Relaxed structures: BaSi7P10

In BaSi7P10, every Si atom was replaced by Ge, Sn or Pb. Each began in the structure of BaSi7P10, and the atoms and the lattice relaxed within its symmetry.

BaSi7P10 (P1), relaxed in r2SCAN (VASP):
18
Lattice="-6.2115 -0.0009 -0.009 2.1535 -7.8583 0.002 1.2353 2.7971 7.6045" pbc="T T T"
Ba -6.195 -0.009 -0.006
P -0.866 -6.407 0.637
Si -0.091 -4.359 0.667
P -4.12 -4.558 1.257
Si -3.093 -2.531 1.306
P -0.947 -2.693 1.926
P -4.207 -1.029 2.646
Si -3.062 0.927 2.759
Si 2.078 -5.23 3.41
P -0.967 0.559 3.48
Si -0.988 -3.586 3.979
P -2.049 -5.566 4.233
Si -4.111 -1.918 4.705
P 1.067 -3.901 4.908
P -2.045 -2.323 5.515
Si -1.019 -0.279 5.62
P 1.151 -0.516 6.222
P -1.886 1.233 6.945

BaGe7P10 (P1), relaxed in PBEsol (GPAW):
18
Lattice="-6.3319 0.0006 0.0049 2.1971 -7.9468 0.0099 1.2414 2.8158 7.6837" pbc="T T T"
P -0.889 -6.561 0.52
Ge -0.111 -4.397 0.662
P -4.155 -4.704 1.202
Ge -3.157 -2.556 1.309
P -0.915 -2.621 1.978
P -4.434 -1.071 2.646
Ge -3.155 0.905 2.764
P -0.954 0.449 3.4
Ge 2.106 -5.309 3.458
Ge -1.016 -3.637 4.08
P -2.096 -5.698 4.392
Ge -4.213 -1.939 4.802
P 1.072 -4.01 5.123
P -2.107 -2.389 5.729
Ge -1.06 -0.256 5.669
P 1.205 -0.379 6.301
P -1.899 1.42 7.004
Ba -2.867 -5.127 7.687

BaSn7P10 (P1), relaxed in PBEsol (GPAW):
18
Lattice="-6.7012 -0.0164 0.0425 2.3037 -8.3547 0.0074 1.2757 2.9561 8.07" pbc="T T T"
P -0.984 -6.959 0.402
Sn -0.14 -4.63 0.69
P -4.36 -5.05 1.224
Sn -3.368 -2.694 1.358
P -0.951 -2.703 2.148
P -4.843 -1.178 2.773
Sn -3.392 0.911 2.843
P -1.002 0.372 3.465
Sn 2.216 -5.619 3.631
Sn -1.105 -3.848 4.394
P -2.221 -6.089 4.724
Sn -4.489 -2.026 5.116
P 1.142 -4.267 5.503
Sn -1.171 -0.207 5.948
P -2.258 -2.519 6.196
P 1.271 -0.267 6.64
P -2.031 1.654 7.364
Ba 3.531 -5.401 8.044

BaGe7P10 (P1), held on the lattice of BaSi7P10, relaxed in r2SCAN (VASP):
18
Lattice="-6.2113 -0.001 -0.0089 2.1533 -7.8581 0.0018 1.2352 2.7972 7.6042" pbc="T T T"
P -0.919 -6.446 0.527
Ge -0.097 -4.343 0.648
P -4.059 -4.647 1.184
Ge -3.095 -2.526 1.278
P -0.893 -2.602 1.951
P -4.331 -1.059 2.612
Ge -3.092 0.9 2.731
Ge 2.085 -5.25 3.414
P -0.927 0.459 3.368
Ge -0.979 -3.591 4.026
P -2.036 -5.625 4.329
Ge -4.115 -1.91 4.733
P 1.076 -3.955 5.041
P -2.045 -2.353 5.645
Ge -1.026 -0.25 5.6
P 1.204 -0.376 6.228
P -1.883 1.383 6.91
Ba 3.382 -5.053 7.595

BaGe7P10 (P1), held on the lattice of BaSi7P10, relaxed in PBEsol (GPAW):
18
Lattice="-6.1746 0 -0.0002 2.1418 -7.7816 0.0001 1.217 2.7684 7.5256" pbc="T T T"
P -0.92 -6.413 0.429
Ge -0.097 -4.286 0.638
P -4.008 -4.65 1.14
Ge -3.075 -2.501 1.251
P -0.861 -2.518 1.955
P -4.381 -1.069 2.57
Ge -3.092 0.877 2.674
P -0.906 0.4 3.269
Ge 2.062 -5.203 3.39
Ge -0.986 -3.565 4.021
P -2.025 -5.619 4.339
Ge -4.101 -1.891 4.711
P 1.057 -3.949 5.086
Ge -1.024 -0.229 5.532
P -2.041 -2.34 5.677
P 1.219 -0.288 6.165
P -1.887 1.455 6.817
Ba -2.817 -5.001 7.512
